Relaxed structures: VO2

The crystal structure of VO2 was changed from I4/m to fluorite or rutile. The composition was held, and the atoms and the lattice relaxed within each structure's symmetry.

VO2 (I4/m), spin-polarized, relaxed in PBE (GPAW):
{"group": "I4/m", "cell": {"a": 10.146, "c": 2.859}, "sites": [["O", "8h", 0.0433, 0.3379, 0.5], ["O", "8h", 0.1571, 0.7976, 0], ["V", "8h", 0.1376, 0.6776, 0.5]]}

VO2 (Fm-3m), spin-polarized, unstable to distortion according to a learned potential, relaxed in PBE (GPAW):
{"group": "Fm-3m", "cell": {"a": 4.764}, "sites": [["O", "8c", 0.25, 0.25, 0.25], ["V", "4a", 0, 0, 0]]}

VO2 (P42/mnm), spin-polarized, relaxed in PBE (GPAW):
{"group": "P4_2/mnm", "cell": {"a": 4.601, "c": 2.852}, "sites": [["O", "4f", 0.2, 0.8, 0.5], ["V", "2a", 0, 0, 0]]}
